Crystal record: Sr2ErPt4Ga3 (P-4m2)

Sr2ErPt4Ga3 was derived from Sr2ScPt4Ga3 (P-4m2) by replacing Sc by Er.

How was it computed?
We optimised the atoms and lattice with plane-wave PBEsol in VASP, keeping the symmetry. For comparison we relaxed it with the machine-learned potential SevenNet-l3i5.

Computing times, on virtual CPUs of a shared Intel Xeon server
Method | k-points | One run
PBEsol (VASP) | 8×8×3 | 21 min on 16 CPUs
SevenNet-l3i5 | n/a | under 1 s on 1 CPU
One run is the wall time to compute the 10-atom cell from scratch, at fixed geometry with those k-points, plus any analysis of its bands, orbitals and charges, which differs between methods.

PBEsol: Without U the 4f levels lie too near the Fermi level. The density of states is a broadened average over interpolated bands, and can be 20% or more from the value at the Fermi level itself. The spins were started parallel, and another order may lie lower.

Where are the atoms?
The crystal is tetragonal (P-4m2). Its primitive cell in fractional coordinates:
a, b, c = 4.291, 4.291, 11.175 Å; α, β, γ = 90°, 90°, 90°
Er 0 0 0
Ga 0.5 0.5 0
Ga 0 0.5 0.6209
Ga 0.5 0 0.3791
Sr 0 0.5 0.2677
Sr 0.5 0 0.7323
Pt 0.5 0.5 0.5
Pt 0 0 0.5
Pt 0 0.5 0.8468
Pt 0.5 0 0.1532

What does the calculation predict?
Property | PBEsol | SevenNet-l3i5
Formation energy (eV/atom) | −0.867 | −0.926
Spin moment per atom (μB) | 0.27 | n/a
Volume per atom (Å³) | 20.58 | 21.66
Bulk modulus (GPa) | n/a | 91
Density of states at E_F (states/eV per atom) | 1.02 | n/a

It has no band gap in PBEsol.

What is known of its stability?
At 0 K, SevenNet-l3i5 finds no imaginary vibration in a supercell of 40 atoms.